Orthorhombic W3SnSe8 from first principles

W3SnSe8 was built from W3MoSe8 (Pmm2; itself made from WSe2 by substitution) by replacing Mo by Sn.

Method
We optimised the atoms and lattice with plane-wave PBE+D3(BJ) in VASP, keeping the symmetry.

Computing times, on virtual CPUs of a shared server
Method | k-points | One run
PBE+D3(BJ) (VASP) | 10×3×6 | 2.1 min on 6 CPUs
r2SCAN (VASP) | 10×3×6 | 7.5 min on 4 CPUs
One run is the wall time to compute the 12-atom cell from scratch, at fixed geometry with those k-points, plus any analysis of its bands, orbitals and charges, which differs between methods.

A machine-learned potential finds that this structure, once disturbed, distorts and gains at least 25 meV per atom. The density of states is a broadened average over interpolated bands, and can be 20% or more from the value at the Fermi level itself.

Structure
Orthorhombic, Pmm2 (No. 25), with a = 3.346 Å, b = 12.594 Å, c = 6.101 Å
Se 2h (1/2, 0.1349, 0.812), 2g (0, 0.3707, 0.664), 2g (0, 0.1359, 0.364), 2h (1/2, 0.3703, 0.164)
Sn 1c (1/2, 0, 0.156)
W 1a (0, 0, 0.669), 1d (1/2, 1/2, 0.834), 1b (0, 1/2, 0.333)

Properties
Formation energy (eV/atom): PBE+D3(BJ) gives −0.306
Volume per atom (Å³): PBE+D3(BJ) gives 21.43
Density of states within 0.4 eV of E_F (states/eV per atom): PBE+D3(BJ) gives 0.24

It has no band gap in PBE+D3(BJ), and the states at the Fermi level are mainly W d and Se p. The tight-binding model GFN1-xTB disagrees on the volume per atom, giving 19.44 Å³.